Computed properties of Ti3RuCN3 (P4mm)

Ti3RuCN3 was modelled from Ti3NbCN3 (P4mm; itself made from TiN by substitution) by replacing Nb by Ru.

Method
Our DFT code relaxed the cell in r2SCAN, with our DFT code's soft PAW datasets, plane waves to 500 eV, Gaussian smearing of 0.1 eV. A copy was also relaxed with the hybrid HSE06 (our DFT code), PBEsol (our DFT code) and the machine-learned potential PET-MAD-S 1.6.

Computing times, on virtual CPUs of a shared AMD EPYC server
Method | k-points | One run
r2SCAN (our DFT code) | 13×13×5 | 58 s on 1 CPU
r2SCAN (VASP) | 13×13×5 | not given
PBEsol (our DFT code) | 13×13×5 | 31 s on 1 CPU
r2SCAN (our DFT code, second run) | 13×13×5 | 39 s on 1 CPU
HISS (our DFT code) | 11×11×4 | 59 s on 4 CPUs
HSE06 (our DFT code) | 11×11×4 | 59 s on 4 CPUs
PET-MAD-S 1.6 | n/a | under 1 s on 1 CPU
One run is the wall time to compute the 8-atom cell from scratch, at fixed geometry with those k-points, plus any analysis of its bands, orbitals and charges, which differs between methods.

The formation energy's elemental references include diamond-cubic C. HSE06 tends to make a metal's bands too wide and its moments too large, so a GGA is often nearer to measurement. The density of states is a broadened average over interpolated bands, and can be 20% or more from the value at the Fermi level itself.

Structure
The crystal is tetragonal (P4mm). Its primitive cell in fractional coordinates:
a, b, c = 3.035, 3.035, 8.467 Å; α, β, γ = 90°, 90°, 90°
C 0 0 0.2472
N 0.5 0.5 0.508
N 0 0 0.7551
N 0.5 0.5 0.0008
Ti 0 0 0.0074
Ti 0.5 0.5 0.2561
Ti 0.5 0.5 0.7383
Ru 0 0 0.487

Stability
At 0 K, PBEsol finds it unstable, with imaginary vibration at the zone centre (down to 80i cm⁻¹).

Properties
Method | Formation energy (eV/atom) | Volume per atom (Å³) | Density of states at E_F (states/eV per atom) | Highest phonon at Γ (cm⁻¹)
r2SCAN | −1.156 | 9.75 | 0.36 | n/a
HSE06 | −1.116 | 9.59 | 0.17 | 772
PBEsol | −1.102 | 9.53 | 0.45 | 722
PET-MAD-S 1.6 | −1.177 | 9.74 | n/a | 681

It has no band gap in r2SCAN, and the states at the Fermi level are mainly Ti d and Ru d. It has none in HISS or HSE06 either. VdW-DF2 in the program VASP disagrees on the volume per atom, giving 10.47 Å³.